W4Ni3 (P6/mmm)

W4Ni3 was derived from Ta4Ni3 (P6/mmm) by replacing Ta by W.

Method
Our DFT code relaxed the cell in r2SCAN, with our DFT code's soft PAW datasets, plane waves to 500 eV, Gaussian smearing of 0.1 eV. That geometry also served for the hybrid HSE06 (our DFT code) and the hybrid HSEsol+SOC (our DFT code). A copy was also relaxed with PBEsol (our DFT code).

Computing times, on virtual CPUs of a shared AMD EPYC server
Method | k-points | One run
r2SCAN (our DFT code) | 9×9×8 | 42 s on 1 CPU
r2SCAN (GPAW) | 9×9×8 | not given
PBEsol (our DFT code) | 9×9×8 | 21 s on 1 CPU
SCAN (VASP) | 9×9×8 | not given
HSE06 (our DFT code) | 7×7×7 | 43 s on 6 CPUs
HSEsol+SOC (our DFT code) | 7×7×7 | 2.4 min on 16 CPUs
PBEsol+DMFT (w2dynamics) | 12×12×10 | not given
One run is the wall time to compute the 7-atom cell from scratch, at fixed geometry with those k-points, plus any analysis of its bands, orbitals and charges, which differs between methods. DMFT's k-points and times are for primitive cells, which can have fewer atoms, and one run covers its bands and all the iterations of its loop.

The properties listed below are for a state with no moment on Ni. HSE06 tends to make a metal's bands too wide and its moments too large, so a GGA is often nearer to measurement. HSEsol+SOC tends to make a metal's bands too wide and its moments too large, so a GGA is often nearer to measurement. HSEsol is HSE06's screened hybrid on PBEsol in place of PBE. The density of states is a broadened average over interpolated bands, and can be 20% or more from the value at the Fermi level itself.

Structure
The crystal is hexagonal (P6/mmm). Its primitive cell in extended XYZ format, in Å:
7
Lattice="4.7262 0 0 -2.3631 4.093 0 0 0 4.8537" pbc="T T T"
Ni 2.363 0 2.427
Ni 1.182 2.047 2.427
Ni -1.182 2.047 2.427
W 0 2.729 0
W 2.363 1.364 0
W 0 0 1.189
W 0 0 3.665

Properties
Property | Method and value
Formation energy (eV/atom) | r2SCAN gives 0.103, PBEsol gives 0.041
Volume per atom (Å³) | r2SCAN gives 13.41, PBEsol gives 13.28
Bulk modulus (GPa) | PBEsol gives 299
Density of states at E_F (states/eV per atom) | r2SCAN gives 1.11, HSE06 gives 0.73, PBEsol gives 1.14, HSEsol+SOC gives 0.49
Shear modulus (GPa) | PBEsol gives 83
Debye temperature from elasticity (K) | PBEsol gives 320
Highest phonon at Γ (cm⁻¹) | PBEsol gives 378

It has no band gap in r2SCAN, and the states at the Fermi level are mainly W d and Ni d. It has none in HSE06 or HSEsol+SOC either. The machine-learned potential PET-OMat-S disagrees on the shear modulus, giving 108 GPa. The force field EAM disagrees on the bulk modulus, giving 210 GPa. Dynamical mean-field theory (PBEsol+DMFT in w2dynamics; U = 8.5 eV and J = 0.93 eV on Ni d) describes the paramagnet at 600 K. Such results depend on U and J. The paramagnet is a Fermi liquid. It has a mass enhancement of 1.2 and no large unscreened d moment.

Stability
At 0 K, PBEsol finds an imaginary vibration in a supercell of 126 atoms, which may only come from too few k-points. In r2SCAN it is unstable against its elements.